Relaxed structures: RuCoPtSi6

The Pt and Ru atoms of RuCoPtSi6 were arranged in different patterns on the sites that they share. All patterns used one cell of 18 atoms with 4 of these sites, and the atoms and the lattice relaxed.

RuCoPtSi6 (P-3m1), P-3m1 order with 0% unlike pairs, unstable to distortion according to a learned potential, relaxed in PBEsol (VASP):
{"group": "P-3m1", "cell": {"a": 3.833, "c": 20.324}, "sites": [["Co", "2c", 0, 0, 0.2496], ["Pt", "2d", "1/3", "2/3", 0.9144], ["Ru", "2d", "1/3", "2/3", 0.4134], ["Si", "2c", 0, 0, 0.14], ["Si", "2c", 0, 0, 0.3622], ["Si", "2d", "1/3", "2/3", 0.038], ["Si", "2d", "1/3", "2/3", 0.2911], ["Si", "2d", "1/3", "2/3", 0.5344], ["Si", "2d", "1/3", "2/3", 0.7842]]}
